Monoclinic Nb5CN4 from first principles

This crystal was modelled from W5CN4 (Cm; itself made from WN by substitution) by replacing W by Nb.

Method
r2SCAN: meta-GGA DFT (VASP), gave the structure
PBEsol: plane-wave DFT (VASP), relaxed for itself
SevenNet-l3i5: machine-learned potential, relaxed for itself

Computing times, on virtual CPUs of a shared Intel Xeon server
Method | k-points | One run
r2SCAN (VASP) | 12×6×12 | 3.9 min on 8 CPUs
PBEsol (VASP) | 12×6×12 | 3.2 min on 6 CPUs
TPSS (VASP) | 12×6×12 | 5.6 min on 6 CPUs
SevenNet-l3i5 | n/a | 1.1 s on 1 CPU
One run is the wall time to compute the 10-atom cell from scratch, at fixed geometry with those k-points, plus any analysis of its bands, orbitals and charges, which differs between methods.

The formation energy's elemental references include diamond-cubic C. The density of states is a broadened average over interpolated bands, and can be 20% or more from the value at the Fermi level itself.

Properties
Property | Method and value
Formation energy (eV/atom) | r2SCAN gives −1.181, PBEsol gives −1.173, SevenNet-l3i5 gives −0.900
Volume per atom (Å³) | r2SCAN gives 10.97, PBEsol gives 10.74, SevenNet-l3i5 gives 11.20
Bulk modulus (GPa) | SevenNet-l3i5 gives 314
Density of states at E_F (states/eV per atom) | r2SCAN gives 0.36, PBEsol gives 0.36

It has no band gap in r2SCAN, and the states at the Fermi level are mainly Nb d.

Stability
At 0 K, SevenNet-l3i5 finds no imaginary vibration in a supercell of 20 atoms.

Structure
The crystal is monoclinic (Cm). Its primitive cell in POSCAR format:
Nb5CN4
1.0
2.9745 0 0
0 -0.5772 -5.861
-1.4872 6.2836 -0.0748
C N Nb
1 4 5
Direct
0.8667 0.467 0.7334
0.4679 0.8687 0.9358
0.2658 0.0664 0.5317
0.666 0.667 0.3321
0.0669 0.2643 0.1338
0.8999 0.1012 0.7997
0.3005 0.6991 0.601
0.7002 0.2992 0.4004
0.1 0.8999 0.2
0.4994 0.5004 0.9989